Computed properties of Zr3Si5C8 (P-4)

The starting structure is that of SiC (F-43m), with 3/8 of the Si replaced by Zr in one ordered arrangement.

Structure relaxed by LDA in the program GPAW. Also run on that structure: the hybrid HSE06@PBE (GPAW) and PBE (VASP). Relaxed separately: MS2 (VASP).

Computing times, on virtual CPUs of a shared server
Method | k-points | One run
LDA (GPAW) | 6×6×3 | 3.6 min on 2 CPUs
PBE (VASP) | 6×6×3 | not given
MS2 (VASP) | 6×6×3 | not given
HSE06@PBE (GPAW) | 3×3×2 | 1.9 min on 2 CPUs
One run is the wall time to compute the 16-atom cell from scratch, at fixed geometry with those k-points, plus any analysis of its bands, orbitals and charges, which differs between methods.

The formation energy's elemental references include diamond-cubic C.

data_Zr3Si5C8
_symmetry_space_group_name_H-M 'P-4'
_symmetry_Int_Tables_number 81
_cell_length_a 4.646
_cell_length_b 4.646
_cell_length_c 8.943
_cell_angle_alpha 90
_cell_angle_beta 90
_cell_angle_gamma 90
loop_
_atom_site_label
_atom_site_fract_x
_atom_site_fract_y
_atom_site_fract_z
C1 0.226 0.2796 0.1106
C2 0.25 0.2072 0.6301
Si1 0 0.5 0.2427
Si2 0.5 0.5 0
Si3 0 0 0.5
Si4 0 0 0
Zr1 0.5 0 0.2385
Zr2 0.5 0.5 0.5

Zr has 4 C at 2.13 to 2.15 Å; Si has 4 C at 1.88 to 1.94 Å.

Property | LDA | HSE06@PBE | MS2 | PBE
Band gap (eV) | 0.30 | 1.15 | 0.61 | 0.38
Formation energy (eV/atom) | −0.007 | n/a | −0.012 | n/a
Volume per atom (Å³) | 12.07 | n/a | 12.36 | n/a
Harmonic-mean electron mass (m_e) | 0.433 | n/a | 0.507 | 0.458
Harmonic-mean hole mass (m_e) | 0.68 | n/a | 0.84 | 0.72

In LDA the gap is direct; the valence edge is mainly C p and Zr d. The machine-learned potential MACE-MPA-0 has no result, as it relaxes the parent to another structure.